Relaxed structures: ScCo4Al8

In ScCo4Al8, one Al atom in 16 (next to 5 Al, 4 Co and 1 Sc) was replaced by Cd, Hg or Pb. All runs used one cell of 26 atoms, in which the atoms and the lattice relaxed.

ScCo4Al8 (Immm), relaxed in r2SCAN:
{"group": "Immm", "cell": {"a": 5.024, "b": 8.38, "c": 8.381}, "sites": [["Al", "4g", 0, 0.3354, 0], ["Al", "4h", 0, 0.2791, 0.5], ["Al", "4i", 0, 0, 0.3354], ["Al", "4j", 0, 0.5, 0.2792], ["Co", "8k", 0.25, 0.25, 0.25], ["Sc", "2a", 0, 0, 0]]}

ScCo4Al8 (started in Immm), relaxed in PBEsol (doubtful: it relaxed to a cell whose proportions differ from the given one's by over 8%):
{"group": "C2/m", "cell": {"a": 9.759, "b": 8.368, "c": 5.025, "beta": 120.99}, "sites": [["Al", "4g", 0, 0.3342, 0], ["Al", "4h", 0, 0.2206, 0.5], ["Al", "4i", 0.1659, 0.5, 0.6659], ["Al", "4i", 0.2207, 0, 0.7208], ["Co", "4e", 0.25, 0.25, 0], ["Co", "4f", 0.25, 0.25, 0.5], ["Sc", "2a", 0, 0, 0]]}

ScCo4Al8 (started in Immm), relaxed in HSE06:
{"group": "C2/m", "cell": {"a": 9.749, "b": 8.334, "c": 5.054, "beta": 121.2}, "sites": [["Al", "4g", 0, 0.3327, 0], ["Al", "4h", 0, 0.222, 0.5], ["Al", "4i", 0.1675, 0.5, 0.6678], ["Al", "4i", 0.2221, 0, 0.7222], ["Co", "4e", 0.25, 0.25, 0], ["Co", "4f", 0.25, 0.25, 0.5], ["Sc", "2a", 0, 0, 0]]}

Cd substituting for Al (next to 5 Al, 4 Co and 1 Sc) in ScCo4Al8 (Immm), 1 in 16, relaxed in r2SCAN:
26
Lattice="-4.1938 4.229 -2.5248 -4.1938 -4.229 -2.5248 -4.195 4.229 7.5764" pbc="T T T"
Al -4.203 -1.408 -2.51
Al -6.531 0 -2.505
Al -4.203 1.408 -2.51
Al -8.386 1.866 -2.524
Co -6.297 2.118 -1.252
Co -2.106 -2.035 -1.238
Co -2.106 2.035 -1.238
Sc -8.351 0 -0.005
Al -5.562 0 -0.001
Al -2.832 0 0.013
Sc -0.033 0 0.005
Al -4.193 2.363 0
Al -8.395 2.822 -0.01
Al -6.05 4.229 -0.007
Co -6.297 2.121 1.255
Co -2.103 2.111 1.272
Al -6.522 0 2.504
Al -4.201 1.407 2.515
Al -8.386 1.825 2.528
Cd -9.739 4.229 2.523
Al -6.938 4.229 2.508
Co -2.103 2.108 3.779
Co -6.306 2.202 3.765
Co -6.306 6.256 3.765
Al -4.193 2.404 5.053
Al -6.067 4.229 5.059

Cd substituting for Al (next to 5 Al, 4 Co and 1 Sc) in ScCo4Al8 (Immm), 1 in 16, relaxed in PBEsol (doubtful: it relaxed to a cell whose proportions differ from the given one's by over 8%):
26
Lattice="-4.1852 4.2214 -2.5228 -4.1852 -4.2214 -2.5228 -4.1872 4.2214 7.5717" pbc="T T T"
Al -4.195 -1.416 -2.513
Al -6.518 0 -2.509
Al -4.195 1.416 -2.513
Al -8.37 1.86 -2.522
Co -6.283 2.114 -1.251
Co -2.103 -2.032 -1.237
Co -2.103 2.032 -1.237
Sc -8.335 0 -0.003
Al -5.559 0 0.001
Al -2.817 0 0.014
Sc -0.03 0 0.004
Al -4.184 2.361 0.001
Al -8.378 2.806 -0.006
Al -6.036 4.221 -0.006
Co -6.283 2.116 1.255
Co -2.098 2.108 1.271
Al -6.511 0 2.509
Al -4.193 1.415 2.517
Al -8.372 1.824 2.526
Cd -9.724 4.221 2.523
Al -6.92 4.221 2.507
Co -2.098 2.106 3.777
Co -6.294 2.195 3.763
Co -6.294 6.248 3.763
Al -4.187 2.397 5.049
Al -6.052 4.221 5.056

Cd substituting for Al (next to 5 Al, 4 Co and 1 Sc) in ScCo4Al8 (Immm), 1 in 16, relaxed in HSE06:
26
Lattice="-4.1713 4.2098 -2.5402 -4.1713 -4.2098 -2.5402 -4.1713 4.2098 7.6208" pbc="T T T"
Al -4.193 -1.427 -2.528
Al -6.486 0 -2.518
Al -4.193 1.427 -2.528
Al -8.339 1.87 -2.54
Co -2.1 -2.017 -1.251
Co -2.1 2.017 -1.251
Co -6.267 2.112 -1.257
Sc -8.286 0 -0.007
Al -5.539 0 -0.002
Al -2.792 0 0.009
Sc -0.023 0 0.007
Al -4.168 2.34 0.001
Al -8.361 2.783 -0.005
Al -6.028 4.21 -0.012
Co -6.267 2.117 1.26
Co -2.096 2.098 1.283
Al -6.473 0 2.512
Al -4.19 1.427 2.536
Al -8.337 1.823 2.543
Cd -9.691 4.21 2.532
Al -6.861 4.21 2.52
Co -2.095 2.093 3.8
Co -6.281 2.206 3.792
Co -6.281 6.213 3.792
Al -4.166 2.387 5.083
Al -6.042 4.21 5.092

Hg substituting for Al (next to 5 Al, 4 Co and 1 Sc) in ScCo4Al8 (Immm), 1 in 16, relaxed in r2SCAN:
26
Lattice="-4.1931 4.2312 -2.5267 -4.1931 -4.2312 -2.5267 -4.1928 4.2312 7.5796" pbc="T T T"
Al -4.196 -1.41 -2.502
Al -6.522 0 -2.506
Al -4.196 1.41 -2.502
Al -8.383 1.862 -2.526
Co -6.29 2.117 -1.256
Co -2.103 -2.031 -1.236
Co -2.103 2.031 -1.236
Sc -8.358 0 -0.003
Al -5.56 0 -0.001
Al -2.833 0 0.01
Sc -0.037 0 0.002
Al -4.19 2.37 0
Al -8.387 2.82 -0.02
Al -6.053 4.231 -0.006
Co -6.294 2.122 1.255
Co -2.097 2.114 1.271
Al -6.516 0 2.502
Al -4.194 1.411 2.506
Al -8.383 1.833 2.528
Hg -9.747 4.231 2.518
Al -6.958 4.231 2.512
Co -2.101 2.109 3.782
Co -6.308 2.211 3.766
Co -6.308 6.251 3.766
Al -4.19 2.398 5.055
Al -6.063 4.231 5.059

Hg substituting for Al (next to 5 Al, 4 Co and 1 Sc) in ScCo4Al8 (Immm), 1 in 16, relaxed in PBEsol (doubtful: it relaxed to a cell whose proportions differ from the given one's by over 8%):
26
Lattice="-4.1846 4.2238 -2.5251 -4.1846 -4.2238 -2.5251 -4.1846 4.2238 7.5754" pbc="T T T"
Al -4.187 -1.418 -2.506
Al -6.51 0 -2.51
Al -4.187 1.418 -2.506
Al -8.367 1.857 -2.525
Co -6.277 2.113 -1.255
Co -2.099 -2.027 -1.234
Co -2.099 2.027 -1.234
Sc -8.342 0 -0.002
Al -5.559 0 0
Al -2.819 0 0.012
Sc -0.035 0 0.001
Al -4.182 2.367 0.001
Al -8.37 2.804 -0.016
Al -6.038 4.224 -0.005
Co -6.281 2.117 1.255
Co -2.093 2.111 1.27
Al -6.505 0 2.506
Al -4.186 1.42 2.509
Al -8.368 1.831 2.526
Hg -9.731 4.224 2.518
Al -6.938 4.224 2.51
Co -2.096 2.107 3.78
Co -6.294 2.204 3.763
Co -6.294 6.243 3.763
Al -4.184 2.393 5.051
Al -6.049 4.224 5.056

Hg substituting for Al (next to 5 Al, 4 Co and 1 Sc) in ScCo4Al8 (Immm), 1 in 16, relaxed in HSE06:
26
Lattice="-4.1713 4.2112 -2.5411 -4.1713 -4.2112 -2.5411 -4.1692 4.2112 7.6199" pbc="T T T"
Al -4.19 -1.429 -2.524
Al -6.482 0 -2.519
Al -4.19 1.429 -2.524
Al -8.337 1.869 -2.541
Co -2.101 -2.013 -1.253
Co -2.101 2.013 -1.253
Co -6.26 2.109 -1.26
Sc -8.297 0 -0.007
Al -5.54 0 -0.002
Al -2.791 0 0.007
Sc -0.02 0 0.004
Al -4.165 2.343 0
Al -8.353 2.781 -0.012
Al -6.028 4.211 -0.01
Co -6.262 2.115 1.26
Co -2.089 2.102 1.281
Al -6.468 0 2.512
Al -4.182 1.43 2.529
Al -8.335 1.833 2.54
Hg -9.695 4.211 2.527
Al -6.887 4.211 2.524
Co -2.091 2.096 3.801
Co -6.284 2.213 3.793
Co -6.284 6.21 3.793
Al -4.163 2.378 5.082
Al -6.039 4.211 5.088

Pb substituting for Al (next to 5 Al, 4 Co and 1 Sc) in ScCo4Al8 (Immm), 1 in 16, relaxed in r2SCAN:
26
Lattice="-4.2066 4.2382 -2.5416 -4.2066 -4.2382 -2.5416 -4.2088 4.2382 7.6285" pbc="T T T"
Al -4.196 -1.417 -2.503
Al -6.571 0 -2.453
Al -4.196 1.417 -2.503
Al -8.419 1.865 -2.539
Co -6.307 2.122 -1.268
Co -2.101 -2.038 -1.228
Co -2.101 2.038 -1.228
Sc -8.402 0 0.003
Al -5.571 0 -0.012
Al -2.859 0 0.017
Sc -0.09 0 0.005
Al -4.212 2.373 0.002
Al -8.396 2.82 -0.034
Al -6.082 4.238 -0.002
Co -6.315 2.128 1.263
Co -2.1 2.116 1.273
Al -6.514 0 2.446
Al -4.19 1.419 2.508
Al -8.391 1.789 2.546
Pb -9.798 4.238 2.549
Al -6.992 4.238 2.525
Co -2.109 2.11 3.804
Co -6.319 2.203 3.782
Co -6.319 6.273 3.782
Al -4.185 2.45 5.087
Al -6.11 4.238 5.088

Pb substituting for Al (next to 5 Al, 4 Co and 1 Sc) in ScCo4Al8 (Immm), 1 in 16, relaxed in PBEsol (doubtful: it relaxed to a cell whose proportions differ from the given one's by over 8%):
26
Lattice="-4.1979 4.2325 -2.5398 -4.1979 -4.2325 -2.5398 -4.2003 4.2325 7.6232" pbc="T T T"
Al -4.189 -1.427 -2.509
Al -6.562 0 -2.453
Al -4.189 1.427 -2.509
Al -8.402 1.863 -2.537
Co -6.293 -2.119 -1.267
Co -6.293 2.119 -1.267
Co -2.097 -2.035 -1.226
Co -2.097 2.035 -1.226
Sc -8.383 0 0.004
Al -5.568 0 -0.012
Al -2.845 0 0.019
Sc -0.088 0 0.005
Al -4.204 2.37 0.002
Al -8.379 2.804 -0.026
Al -6.065 4.233 -0.002
Co -6.302 2.125 1.263
Al -6.5 0 2.447
Al -4.181 1.428 2.513
Al -8.376 1.778 2.544
Pb -9.781 4.233 2.549
Al -6.97 4.233 2.521
Co -2.104 2.107 3.803
Co -6.305 2.199 3.778
Co -6.305 6.266 3.778
Al -4.178 2.454 5.084
Al -6.1 4.233 5.085

Pb substituting for Al (next to 5 Al, 4 Co and 1 Sc) in ScCo4Al8 (Immm), 1 in 16, relaxed in HSE06:
26
Lattice="-4.1853 4.2182 -2.5503 -4.1853 -4.2182 -2.5503 -4.1894 4.2182 7.6577" pbc="T T T"
Al -4.188 -1.435 -2.521
Al -6.535 0 -2.462
Al -4.188 1.435 -2.521
Al -8.378 1.871 -2.547
Co -6.278 2.11 -1.27
Co -2.101 -2.028 -1.247
Co -2.101 2.028 -1.247
Sc -8.356 0 0.006
Al -5.559 0 -0.013
Al -2.817 0 0.01
Sc -0.072 0 0.006
Al -4.192 2.347 0.003
Al -8.357 2.783 -0.022
Al -6.058 4.218 -0.001
Co -6.282 2.116 1.27
Co -2.093 2.109 1.281
Al -6.465 0 2.456
Al -4.171 1.435 2.528
Al -6.943 4.218 2.541
Al -8.343 1.788 2.557
Pb -9.75 4.218 2.56
Co -2.096 2.102 3.82
Co -6.294 2.193 3.811
Co -6.294 6.243 3.811
Al -4.158 2.43 5.107
Al -6.086 4.218 5.108
